Relaxed structures: ZrTiMn2Co2

The Co and Mn atoms of ZrTiMn2Co2 were arranged in different patterns on the sites that they share. All patterns used one cell of 12 atoms with 8 of these sites, and the atoms and the lattice relaxed.

ZrTiMn2Co2 (P-4m2), spin-polarized, relaxed in PBEsol:
{"group": "P-4m2", "cell": {"a": 4.77, "c": 6.76}, "sites": [["Co", "4j", 0, 0.2471, 0.3734], ["Mn", "4k", 0.2492, 0.5, 0.1242], ["Ti", "2g", 0, 0.5, 0.7467], ["Zr", "1a", 0, 0, 0], ["Zr", "1c", 0.5, 0.5, 0.5]]}

ZrTiMn2Co2 (Imm2), spin-polarized, relaxed in PBEsol:
{"group": "Imm2", "cell": {"a": 4.578, "b": 4.869, "c": 6.879}, "sites": [["Co", "4d", 0, 0.2484, 0.375], ["Mn", "4c", 0.2457, 0, 0.6271], ["Ti", "2b", 0, 0.5, 0.7622], ["Zr", "2a", 0, 0, 0.0032]]}
